Relaxed structures: C

Sheets with different numbers of (0001) layers were taken from layered C, stacked as in the bulk. Each sheet stands free in vacuum, and its atoms and in-plane lattice relaxed.

A sheet of C (P63/mmc), 1 layer, relaxed in vdW-DF2 (SIESTA):
2
Lattice="2.5214 0 0 -1.2607 2.1836 0 0 0 13" pbc="T T F"
C 0 0 6.5
C 1.261 0.728 6.5

A sheet of C (P63/mmc), 2 layers, relaxed in vdW-DF2 (SIESTA):
4
Lattice="2.5202 0 0 -1.2601 2.1825 0 0 0 16.304" pbc="T T F"
C 0 0 6.465
C 1.26 0.728 6.464
C 0 0 9.839
C 0 1.455 9.84

A sheet of C (P63/mmc), 4 layers, relaxed in vdW-DF2 (SIESTA):
8
Lattice="2.5196 0 0 -1.2598 2.182 0 0 0 22.9121" pbc="T T F"
C 0 0 6.403
C 1.26 0.727 6.401
C 0 0 9.771
C 0 1.455 9.772
C 0 0 13.141
C 1.26 0.727 13.141
C 0 0 16.51
C 0 1.455 16.511
